Relaxed structures: Si3Ge2Sn

One point defect at a time was put into Si3Ge2Sn: Si vacancy (site 4 of 6); Ge vacancy (next to 2 Ge and 2 Si). The perfect cell has 48 atoms. Its lattice was held, and the atoms relaxed.

Si3Ge2Sn (P1), relaxed in r2SCAN:
48
Lattice="8.7722 6.0349 -0.001 6.9245 -2.0116 7.8553 1.8477 -8.0466 -7.8563" pbc="T T T"
Si 8.714 -2.011 -6.285
Si 5.638 -4.023 -5
Si 6.926 -6.035 -4.746
Si 6.926 -2.011 -4.746
Sn 11.152 -4.023 -3.638
Sn 11.152 0 -3.638
Ge 3.953 -4.023 -3.251
Ge 12.725 -2.012 -3.252
Sn 7.736 -6.035 -2.281
Sn 7.736 -2.012 -2.281
Sn 7.736 2.011 -2.281
Ge 9.288 -8.047 -1.85
Ge 9.288 -4.024 -1.85
Ge 9.288 -0.001 -1.85
Ge 9.288 4.023 -1.85
Si 13.338 -6.036 -0.889
Si 4.566 -4.024 -0.888
Si 13.338 -2.012 -0.889
Si 4.566 -0.001 -0.888
Si 5.824 -6.035 -0.541
Si 14.596 -4.024 -0.542
Si 5.824 -2.012 -0.541
Si 5.824 2.011 -0.541
Ge 10.192 -8.047 0.397
Ge 10.192 -4.023 0.397
Ge 10.192 0 0.397
Ge 10.192 4.023 0.397
Si 11.533 -6.035 0.694
Si 11.533 -2.012 0.694
Si 2.761 0 0.695
Si 11.533 2.012 0.694
Si 6.866 -6.034 1.571
Si 6.866 -2.011 1.571
Si 6.866 2.012 1.571
Ge 8.205 -4.023 1.844
Ge 16.978 -2.011 1.843
Ge 8.205 0.001 1.844
Ge 8.205 4.024 1.844
Si 12.563 -2.011 2.855
Si 3.791 0 2.856
Si 12.563 2.012 2.855
Si 5.078 -2.011 3.111
Si 13.85 0 3.11
Sn 9.304 -4.023 4.218
Sn 9.304 0 4.218
Ge 10.878 -2.012 4.605
Ge 10.878 2.012 4.605
Sn 5.888 -2.012 5.576

Si3Ge2Sn (P1), relaxed in PBEsol:
48
Lattice="8.7418 6.0182 -0.0041 6.8977 -2.0061 7.8506 1.844 -8.0243 -7.8547" pbc="T T T"
Si 8.688 -2.005 -6.288
Si 5.623 -4.012 -5.008
Si 6.905 -6.018 -4.754
Si 6.905 -2.006 -4.754
Sn 11.116 -4.012 -3.648
Sn 11.116 0 -3.648
Ge 3.96 -4.012 -3.244
Ge 12.701 -2.006 -3.248
Sn 7.692 -6.018 -2.288
Sn 7.692 -2.006 -2.288
Sn 7.692 2.006 -2.288
Ge 9.261 -8.025 -1.854
Ge 9.261 -4.013 -1.854
Ge 9.261 -0.001 -1.854
Ge 9.261 4.011 -1.854
Si 13.285 -6.019 -0.883
Si 4.543 -4.013 -0.879
Si 13.285 -2.007 -0.883
Si 4.543 -0.001 -0.879
Si 5.799 -6.019 -0.536
Si 14.541 -4.013 -0.54
Si 5.799 -2.007 -0.536
Si 5.799 2.005 -0.536
Ge 10.157 -8.025 0.396
Ge 10.157 -4.012 0.396
Ge 10.157 0 0.396
Ge 10.157 4.012 0.396
Si 11.492 -6.018 0.696
Si 11.492 -2.006 0.696
Si 2.75 0 0.7
Si 11.492 2.006 0.696
Si 6.844 -6.017 1.567
Si 6.844 -2.005 1.567
Si 6.844 2.007 1.567
Ge 8.174 -4.011 1.839
Ge 16.916 -2.005 1.835
Ge 8.174 0.001 1.839
Ge 8.174 4.013 1.839
Si 12.521 -2.006 2.843
Si 3.779 0.001 2.847
Si 12.521 2.007 2.843
Si 5.061 -2.006 3.101
Si 13.803 0 3.097
Sn 9.272 -4.012 4.207
Sn 9.272 0 4.207
Ge 10.857 -2.006 4.606
Ge 10.857 2.006 4.606
Sn 5.848 -2.006 5.566
